Relaxed structures: BaB2TiO6

In BaB2TiO6, every Ti atom was replaced by Zr or Sn. Each began in the structure of BaB2TiO6, and the atoms and the lattice relaxed within its symmetry.

BaB2ZrO6 (R-3), relaxed in PBEsol (GPAW):
{"group": "R-3", "cell": {"a": 5.17, "c": 16.824}, "sites": [["B", "6c", 0, 0, 0.2386], ["Ba", "3a", 0, 0, 0], ["O", "18f", 0.0329, 0.4599, 0.9068], ["Zr", "3b", 0, 0, 0.5]]}

BaB2SnO6 (R-3), relaxed in PBEsol (GPAW):
{"group": "R-3", "cell": {"a": 5.031, "c": 17.626}, "sites": [["B", "6c", 0, 0, 0.2311], ["Ba", "3a", 0, 0, 0], ["O", "18f", 0.0336, 0.6051, 0.9021], ["Sn", "3b", 0, 0, 0.5]]}

BaB2SnO6 (R-3), held on the lattice of BaB2TiO6, relaxed in PBEsol (GPAW):
{"group": "R-3", "cell": {"a": 5.038, "c": 16.32}, "sites": [["B", "6c", 0, 0, 0.2353], ["Ba", "3a", 0, 0, 0], ["O", "18f", 0.0316, 0.4407, 0.9063], ["Sn", "3b", 0, 0, 0.5]]}
